Relaxed structures: Ir2Rh3Pt2

In Ir2Rh3Pt2, a fraction x of the Pt atoms was replaced by Ni. Every composition used one cell of 14 atoms with 4 of these sites, and the atoms and the lattice relaxed.

Ir2Rh3Pt2 (P-1), relaxed in r2SCAN:
{"group": "P-1", "cell": {"a": 3.848, "b": 4.723, "c": 6.087, "alpha": 97.47, "beta": 90.03, "gamma": 114.03}, "sites": [["Ir", "2i", 0.2845, 0.569, 0.8578], ["Pt", "2i", 0.4301, 0.8603, 0.282], ["Rh", "1a", 0, 0, 0], ["Rh", "2i", 0.1463, 0.2929, 0.4316]]}

Ir2Rh3Pt2 (P-1), relaxed in PBEsol:
{"group": "P-1", "cell": {"a": 3.83, "b": 4.698, "c": 6.058, "alpha": 97.44, "beta": 90.03, "gamma": 114.04}, "sites": [["Ir", "2i", 0.2846, 0.5692, 0.8575], ["Pt", "2i", 0.4298, 0.8596, 0.2823], ["Rh", "1a", 0, 0, 0], ["Rh", "2i", 0.1459, 0.292, 0.4311]]}

Ir2Rh3Pt2 (P-1), relaxed in HSE06:
{"group": "P-1", "cell": {"a": 3.824, "b": 4.703, "c": 6.056, "alpha": 97.51, "beta": 90.06, "gamma": 113.95}, "sites": [["Ir", "2i", 0.2845, 0.5689, 0.8576], ["Pt", "2i", 0.4306, 0.8618, 0.281], ["Rh", "1a", 0, 0, 0], ["Rh", "2i", 0.1468, 0.2942, 0.4336]]}

Ir2Rh3Pt2 (P-1), relaxed in HISS:
{"group": "P-1", "cell": {"a": 3.808, "b": 4.692, "c": 6.035, "alpha": 97.53, "beta": 90.07, "gamma": 113.9}, "sites": [["Ir", "2i", 0.2846, 0.569, 0.8573], ["Pt", "2i", 0.4306, 0.8623, 0.2804], ["Rh", "1a", 0, 0, 0], ["Rh", "2i", 0.1469, 0.2946, 0.4343]]}

Ir4Rh6NiPt3 (P1), relaxed in PBEsol:
14
Lattice="-4.2603 -1.9018 0.0043 -3.409 1.9033 -5.9518 0.852 -3.8038 -5.9552" pbc="T T T"
Rh -5.926 -3.825 -9.351
Rh -4.279 -1.92 -8.536
Pt -2.581 -3.799 -7.665
Pt -2.572 -0.002 -7.635
Ir -0.864 -1.9 -6.802
Ir -5.114 -0.001 -6.764
Rh -3.412 -1.883 -5.925
Rh -3.417 1.888 -5.933
Ir -1.676 -3.838 -5.095
Ir -5.966 -1.871 -5.081
Pt -4.253 -3.803 -4.268
Ni -4.249 0.002 -4.291
Rh -2.548 -1.879 -3.389
Rh -5.125 -1.884 -2.579

Ir4Rh6NiPt3 (P1), relaxed in HSE06:
14
Lattice="-4.2572 -1.9036 0.015 -3.3902 1.902 -5.9422 0.8669 -3.8085 -5.9591" pbc="T T T"
Rh -2.522 -1.907 -11.882
Rh -5.887 -3.833 -9.323
Rh -4.262 -1.914 -8.526
Pt -2.566 -3.805 -7.676
Pt -2.563 -0.004 -7.616
Ir -0.845 -1.906 -6.804
Ir -5.093 -0.003 -6.725
Rh -3.389 -1.903 -5.929
Ir -1.654 -3.847 -5.086
Ir -5.948 -1.875 -5.067
Pt -4.236 -3.809 -4.263
Ni -4.233 0.004 -4.298
Rh -2.537 -1.879 -3.375
Rh -5.119 -1.895 -2.576

Ir4Rh6NiPt3 (P1), relaxed in HISS:
14
Lattice="-4.2402 -1.9051 0.0083 -3.3847 1.9004 -5.9194 0.8542 -3.8117 -5.9318" pbc="T T T"
Rh -6.761 -3.805 -11.814
Rh -5.836 -3.826 -9.291
Rh -4.247 -1.904 -8.49
Pt -2.567 -3.811 -7.674
Pt -2.574 -0.001 -7.571
Ir -5.08 -3.816 -6.786
Ir -5.079 -0.008 -6.663
Rh -3.397 -1.914 -5.92
Ir -1.67 -3.825 -5.071
Ir -1.733 0.007 -5.066
Pt -4.227 -3.813 -4.255
Ni -4.214 0.001 -4.269
Rh -2.526 -1.903 -3.365
Rh -0.867 -0.003 -2.587

Ir2Rh3NiPt (P-1), relaxed in PBEsol:
{"group": "P-1", "cell": {"a": 4.633, "b": 7.058, "c": 7.065, "alpha": 60.08, "beta": 83.84, "gamma": 70.92}, "sites": [["Ir", "2i", 0.2468, 0.827, 0.5318], ["Ir", "2i", 0.2506, 0.6864, 0.9572], ["Ni", "2i", 0.2559, 0.1037, 0.675], ["Pt", "2i", 0.2477, 0.3894, 0.8226], ["Rh", "2i", 0.2457, 0.9603, 0.1085], ["Rh", "2i", 0.2485, 0.5373, 0.3958], ["Rh", "2i", 0.2546, 0.247, 0.2545]]}

Ir2Rh3NiPt (P-1), relaxed in HSE06:
{"group": "P-1", "cell": {"a": 4.626, "b": 7.031, "c": 7.068, "alpha": 60.28, "beta": 77.56, "gamma": 71.42}, "sites": [["Ir", "2i", 0.2495, 0.8552, 0.9561], ["Ir", "2i", 0.2546, 0.1387, 0.5332], ["Ni", "2i", 0.2424, 0.7236, 0.6737], ["Pt", "2i", 0.2517, 0.2898, 0.8225], ["Rh", "2i", 0.2478, 0.9999, 0.2508], ["Rh", "2i", 0.2509, 0.5656, 0.3982], ["Rh", "2i", 0.2547, 0.4308, 0.1108]]}

Ir2Rh3NiPt (P-1), relaxed in HISS:
{"group": "P-1", "cell": {"a": 4.61, "b": 7.008, "c": 7.037, "alpha": 60.34, "beta": 77.5, "gamma": 71.59}, "sites": [["Ir", "2i", 0.2499, 0.8545, 0.955], ["Ir", "2i", 0.2575, 0.1396, 0.5329], ["Ni", "2i", 0.2426, 0.7247, 0.6733], ["Pt", "2i", 0.2514, 0.289, 0.8232], ["Rh", "2i", 0.2474, 0.0006, 0.2502], ["Rh", "2i", 0.2509, 0.5653, 0.3994], ["Rh", "2i", 0.2525, 0.4313, 0.1107]]}

Ir4Rh6Ni3Pt (P1), relaxed in PBEsol:
14
Lattice="-4.1994 -1.8695 0.0014 -3.3639 1.87 -5.8744 0.8359 -3.7393 -5.8756" pbc="T T T"
Rh -2.531 -1.855 -11.72
Rh -1.679 -1.901 -9.219
Rh -4.191 -1.907 -8.438
Pt -2.548 0 -7.577
Ni -2.551 -3.738 -7.529
Ir -0.838 -1.901 -6.7
Ir -5.066 0.037 -6.69
Rh -3.372 -1.885 -5.857
Ir -1.684 -3.735 -5.029
Ir -5.865 -1.872 -5.018
Ni -4.196 -3.731 -4.23
Ni -4.187 -0.007 -4.217
Rh -2.502 -1.839 -3.34
Rh -5.046 -1.836 -2.55

Ir4Rh6Ni3Pt (P1), relaxed in HSE06:
14
Lattice="-4.1919 -1.8698 0.02 -3.3315 1.8694 -5.8672 0.8602 -3.7394 -5.8873" pbc="T T T"
Rh -2.47 -1.871 -11.726
Rh -1.642 -1.9 -9.214
Rh -4.144 -1.923 -8.429
Pt -2.514 0.001 -7.585
Ni -2.523 -3.739 -7.535
Ir -0.817 -1.91 -6.689
Ir -5.04 0.052 -6.682
Rh -3.335 -1.872 -5.848
Ir -1.653 -3.74 -5.027
Ir -5.814 -1.867 -4.997
Ni -4.173 -3.729 -4.23
Ni -4.163 -0.013 -4.206
Rh -2.47 -1.844 -3.332
Rh -5.025 -1.824 -2.529

Ir4Rh6Ni3Pt (P1), relaxed in HISS:
14
Lattice="-4.1764 -1.8609 0.0306 -3.3055 1.8636 -5.8532 0.8709 -3.7192 -5.8805" pbc="T T T"
Rh -6.604 -3.714 -11.678
Rh -1.624 -1.888 -9.193
Rh -4.103 -1.91 -8.404
Pt -2.484 0.005 -7.568
Ni -2.499 -3.717 -7.526
Ir -0.809 -1.905 -6.675
Ir -5.01 0.062 -6.665
Rh -3.306 -1.864 -5.835
Ir -1.62 -3.722 -5.008
Ir -5.764 -1.85 -4.972
Ni -4.151 -3.707 -4.218
Ni -4.148 -0.015 -4.206
Rh -2.462 -1.833 -3.319
Rh -4.998 -1.814 -2.507

Ir2Rh3Ni2 (P-1), relaxed in r2SCAN:
{"group": "P-1", "cell": {"a": 3.713, "b": 4.579, "c": 5.926, "alpha": 97.33, "beta": 90.0, "gamma": 113.91}, "sites": [["Ir", "2i", 0.2847, 0.5693, 0.8575], ["Ni", "2i", 0.431, 0.8619, 0.283], ["Rh", "1a", 0, 0, 0], ["Rh", "2i", 0.1426, 0.2855, 0.4342]]}

Ir2Rh3Ni2 (P-1), relaxed in PBEsol:
{"group": "P-1", "cell": {"a": 3.698, "b": 4.559, "c": 5.898, "alpha": 97.29, "beta": 90.01, "gamma": 113.92}, "sites": [["Ir", "2i", 0.285, 0.57, 0.8573], ["Ni", "2i", 0.4308, 0.8614, 0.2831], ["Rh", "1a", 0, 0, 0], ["Rh", "2i", 0.1427, 0.2857, 0.4339]]}

Ir2Rh3Ni2 (P-1), relaxed in HSE06:
{"group": "P-1", "cell": {"a": 3.691, "b": 4.551, "c": 5.922, "alpha": 82.23, "beta": 90.0, "gamma": 66.08}, "sites": [["Ir", "2i", 0.2831, 0.4342, 0.8573], ["Ni", "2i", 0.4311, 0.1381, 0.2835], ["Rh", "1a", 0, 0, 0], ["Rh", "2i", 0.1426, 0.7145, 0.4336]]}

Ir2Rh3Ni2 (P-1), relaxed in HISS:
{"group": "P-1", "cell": {"a": 3.672, "b": 4.528, "c": 5.926, "alpha": 81.89, "beta": 89.99, "gamma": 66.09}, "sites": [["Ir", "2i", 0.2813, 0.4372, 0.8565], ["Ni", "2i", 0.43, 0.1399, 0.2834], ["Rh", "1a", 0, 0, 0], ["Rh", "2i", 0.1419, 0.7167, 0.4329]]}
